Computed properties of HfSi2GeSe8 (Cmm2)

This crystal was modelled from HfTi2GeO8 (Cmm2; itself made from TiO2 by substitution) by replacing Ti by Si, then replacing O by Se.

We optimised the atoms and lattice with plane-wave r2SCAN in our DFT code, keeping the symmetry. We then ran the hybrid HSE06 (our DFT code) on the result. For comparison we relaxed it with PBEsol (our DFT code).

Computing times, on virtual CPUs of a shared AMD EPYC server
Method | k-points | One run
r2SCAN (our DFT code) | 6×6×4 | 2.2 min on 1 CPU
r2SCAN (VASP) | 6×6×4 | not given
PBEsol (our DFT code) | 6×6×4 | 1.8 min on 1 CPU
SCAN (VASP) | 6×6×4 | not given
TASK (VASP) | 6×6×4 | not given
HSE06 (our DFT code) | 6×6×4 | 91 s on 8 CPUs
One run is the wall time to compute the 12-atom cell from scratch, at fixed geometry with those k-points, plus any analysis of its bands, orbitals and charges, which differs between methods.

A machine-learned potential finds that this structure, once disturbed, distorts and gains at least 185 meV per atom. HSE06 tends to make a metal's bands too wide and its moments too large, so a GGA is often nearer to measurement. The density of states is a broadened average over interpolated bands, and can be 20% or more from the value at the Fermi level itself.

The crystal is orthorhombic (Cmm2). Its primitive cell in fractional coordinates:
a, b, c = 6.055, 6.055, 7.557 Å; α, β, γ = 90°, 90°, 89.35°
Se 0.3038 0.6962 0.2422
Se 0.8012 0.8012 0.0107
Se 0.1988 0.1988 0.0107
Se 0.6962 0.3038 0.2422
Se 0.3131 0.6869 0.7624
Se 0.8106 0.8106 0.4838
Se 0.1894 0.1894 0.4838
Se 0.6869 0.3131 0.7624
Si 0.5 0.5 0.0062
Si 0 0 0.2434
Ge 0.5 0.5 0.4993
Hf 0 0 0.753

Property | Method and value
Formation energy (eV/atom) | r2SCAN gives −0.343, PBEsol gives −0.311
Volume per atom (Å³) | r2SCAN gives 23.09, PBEsol gives 22.54
Density of states within 0.4 eV of E_F (states/eV per atom) | r2SCAN gives 0.35, HSE06 gives 0.24, PBEsol gives 0.44
Highest phonon at Γ (cm⁻¹) | PBEsol gives 316

It has no band gap in r2SCAN, and the states at the Fermi level are mainly Se p. It has none in HSE06 either.

At 0 K, PBEsol finds it unstable, with imaginary vibration at the zone centre (down to 78i cm⁻¹).